Trigonal PtTa2S3Se3 from first principles

This crystal was modelled from HfZr2S3Se3 (P3m1; itself made from ZrS2 by substitution) by replacing Hf by Pt, then replacing Zr by Ta.

Structure relaxed by r2SCAN+rVV10 in our DFT code. Also run on that structure: the hybrid HSE06 (VASP). Relaxed separately: rVV10 (our DFT code).

Computing times, on virtual CPUs of a shared AMD EPYC server
Method | k-points | One run
r2SCAN+rVV10 (our DFT code) | 10×10×2 | 67 s on 1 CPU
rVV10 (our DFT code) | 10×10×2 | 42 s on 1 CPU
r2SCAN (VASP) | 10×10×2 | not given
SCAN+rVV10 (VASP) | 10×10×2 | not given
HSE06 (VASP) | 10×10×2 | not given
One run is the wall time to compute the 9-atom cell from scratch, at fixed geometry with those k-points, plus any analysis of its bands, orbitals and charges, which differs between methods. HSE06 (VASP) takes its exact exchange from every second k-point along each axis.

The formation energy's elemental references include the S8 molecule. HSE06 tends to make a metal's bands too wide and its moments too large, so a GGA is often nearer to measurement. The density of states is a broadened average over interpolated bands, and can be 20% or more from the value at the Fermi level itself.

data_PtTa2S3Se3
_symmetry_space_group_name_H-M 'P3m1'
_symmetry_Int_Tables_number 156
_cell_length_a 3.492
_cell_length_b 3.492
_cell_length_c 17.843
_cell_angle_alpha 90
_cell_angle_beta 90
_cell_angle_gamma 120
loop_
_atom_site_label
_atom_site_fract_x
_atom_site_fract_y
_atom_site_fract_z
S1 0.6667 0.3333 0.5886
S2 0.3333 0.6667 0.429
S3 0.6667 0.3333 0.9081
Se1 0.6667 0.3333 0.2556
Se2 0.3333 0.6667 0.0815
Se3 0.3333 0.6667 0.7397
Ta1 0 0 0.9893
Ta2 0 0 0.3481
Pt1 0 0 0.6601

Method | Formation energy (eV/atom) | Volume per atom (Å³) | Bulk modulus (GPa) | Density of states at E_F (states/eV per atom)
r2SCAN+rVV10 | −0.858 | 20.94 | n/a | 0.43
HSE06 | n/a | n/a | n/a | 0.31
rVV10 | −0.725 | 21.53 | 44 | 0.47

It has no band gap in r2SCAN+rVV10, and the states at the Fermi level are mainly Ta d. It has none in HSE06 either. Local-orbital LDA in the program SIESTA disagrees on the volume per atom, giving 19.39 Å³.

At 0 K, r2SCAN+rVV10 finds no imaginary vibration at the zone centre.